Crystal record: Fe6CoNi (P4/mmm)

Fe6CoNi was built from Fe6PtNi (P4/mmm; itself made from Fe3Pt by substitution) by replacing Pt by Co.

How was it computed?
VASP relaxed the cell in PBE, with PBE PAW potentials (Fe, Co, Ni), a 500 eV cutoff, Gaussian smearing of 0.1 eV. A copy was also relaxed with the machine-learned potential MACE-MPA-0.

Computing times, on virtual CPUs of a shared server
Method | k-points | One run
PBE (VASP) | 10×10×7 | 2.7 min on 4 CPUs
MACE-MPA-0 | n/a | under 1 s on 1 CPU
One run is the wall time to compute the 8-atom cell from scratch, at fixed geometry with those k-points, plus any analysis of its bands, orbitals and charges, which differs between methods.

The density of states is a broadened average over interpolated bands, and can be 20% or more from the value at the Fermi level itself. Bulk Fe6CoNi was computed with parallel spins. At its relaxed geometry under PBE, the lower of two antiparallel starts ends about 65 meV per magnetic atom higher, and no other order was tried.

Where are the atoms?
The crystal is tetragonal (P4/mmm). Its primitive cell in fractional coordinates:
a, b, c = 4.039, 4.039, 5.678 Å; α, β, γ = 90°, 90°, 90°
Fe 0 0.5 0.2525
Fe 0.5 0.5 0
Fe 0.5 0 0.2525
Fe 0 0.5 0.7475
Fe 0.5 0.5 0.5
Fe 0.5 0 0.7475
Ni 0 0 0
Co 0 0 0.5

What is known of its stability?
At 0 K, MACE-MPA-0 finds no imaginary vibration in a supercell of 64 atoms.

What does the calculation predict?
Property | Method and value
Formation energy (eV/atom) | PBE gives −0.011, MACE-MPA-0 gives 0.004
Spin moment per atom (μB) | PBE gives 2.23
Volume per atom (Å³) | PBE gives 11.58, MACE-MPA-0 gives 11.77
Bulk modulus (GPa) | MACE-MPA-0 gives 196
Density of states at E_F (states/eV per atom) | PBE gives 0.79

It has no band gap in PBE, and the states at the Fermi level are mainly Fe d.